Computed properties of BaBi2Cl8 (C2/m)

This crystal was modelled from BaLa2Cl8 (C2/m) by replacing La by Bi.

How was it computed?
The geometry is from PBEsol (VASP, 450 eV cutoff) under symmetry constraints. Single-point runs followed with the hybrid PBE0@PBE (GPAW). Values from the machine-learned potential PET-OMat-S follow a separate relaxation.

Computing times, on virtual CPUs of a shared server
Method | k-points | One run
PBEsol (VASP) | 4×4×5 | not given
TPSS (VASP) | 4×4×5 | not given
PBE0@PBE (GPAW) | 2×2×3 | 2.5 min on 2 CPUs
PET-OMat-S | n/a | under 1 s on 1 CPU
One run is the wall time to compute the 11-atom cell from scratch, at fixed geometry with those k-points, plus any analysis of its bands, orbitals and charges, which differs between methods.

A machine-learned potential finds that this structure, once disturbed, distorts and gains at least 31 meV per atom. The PBE0@PBE k-mesh misses a band edge, which was reached by a step of 0.43 eV along the PBEsol bands. Spin-orbit coupling is left out of the properties listed below, though the crystal holds Bi.

Where are the atoms?
data_BaBi2Cl8
_symmetry_space_group_name_H-M 'C2/m'
_symmetry_Int_Tables_number 12
_cell_length_a 8.531
_cell_length_b 12.542
_cell_length_c 5.332
_cell_angle_alpha 90
_cell_angle_beta 103.16
_cell_angle_gamma 90
loop_
_atom_site_label
_atom_site_fract_x
_atom_site_fract_y
_atom_site_fract_z
Cl1 0.189 0.1312 0.5747
Cl2 0.3847 0 0.1956
Cl3 0 0.249 0
Ba1 0 0 0
Bi1 0 0.3205 0.5

What does the calculation predict?
Method | Band gap (eV) | Formation energy (eV/atom) | Volume per atom (Å³) | Harmonic-mean electron mass (m_e)
PBEsol | 2.67 | −1.431 | 25.25 | 0.625
PBE0@PBE | 4.68 | n/a | n/a | n/a
PET-OMat-S | n/a | −1.545 | 26.73 | n/a

In PBEsol the gap is direct; the valence edge is mainly Cl p; the conduction edge is mainly Bi p.

What is known of its stability?
At 0 K, PET-OMat-S finds it unstable, with imaginary vibration at the zone centre (down to 48i cm⁻¹).